SrCaSn6 (R-3m)

The starting structure is a calculated one, made by putting other elements into a structure from the Materials Project or the Crystallography Open Database and relaxing it with the learned potential PET-OMat.

Method
We optimised the atoms and lattice with plane-wave r2SCAN in VASP, keeping the symmetry. We then ran N12 (VASP) on the result. For comparison we relaxed it with PBEsol (VASP) and the machine-learned potential PET-MAD-S 1.6.

Computing times, on virtual CPUs of a shared Intel Xeon server
Method | k-points | One run
r2SCAN (VASP) | 6×6×6 | 2.9 min on 16 CPUs
PBEsol (VASP) | 6×6×6 | 6 min on 4 CPUs
N12 (VASP) | 6×6×6 | 6.9 min on 4 CPUs
PET-MAD-S 1.6 | n/a | under 1 s on 1 CPU
One run is the wall time to compute the 16-atom cell from scratch, at fixed geometry with those k-points, plus any analysis of its bands, orbitals and charges, which differs between methods.

N12 is a nonseparable gradient functional of the Minnesota family, fitted to molecules and solids. The density of states is a broadened average over interpolated bands, and can be 20% or more from the value at the Fermi level itself.

Structure
data_SrCaSn6
_symmetry_space_group_name_H-M 'R-3m'
_symmetry_Int_Tables_number 166
_cell_length_a 6.828
_cell_length_b 6.828
_cell_length_c 34.115
_cell_angle_alpha 90
_cell_angle_beta 90
_cell_angle_gamma 120
loop_
_atom_site_label
_atom_site_fract_x
_atom_site_fract_y
_atom_site_fract_z
Ca1 0 0 0.3621
Sr1 0 0 0.2014
Sn1 0.2981 0.149 0.0458
Sn2 0.1793 0.3586 0.1182

Properties
Property | r2SCAN | PBEsol | PET-MAD-S 1.6 | N12
Formation energy (eV/atom) | −0.361 | −0.453 | −0.372 | n/a
Volume per atom (Å³) | 28.69 | 27.07 | 28.51 | n/a
Bulk modulus (GPa) | n/a | n/a | 34 | n/a
Density of states within 0.4 eV of E_F (states/eV per atom) | 0.41 | 0.46 | n/a | 0.45

It has no band gap in r2SCAN, and the states at the Fermi level are mainly Sn p.

Stability
At 0 K, PET-MAD-S 1.6 finds no imaginary vibration in a supercell of 64 atoms.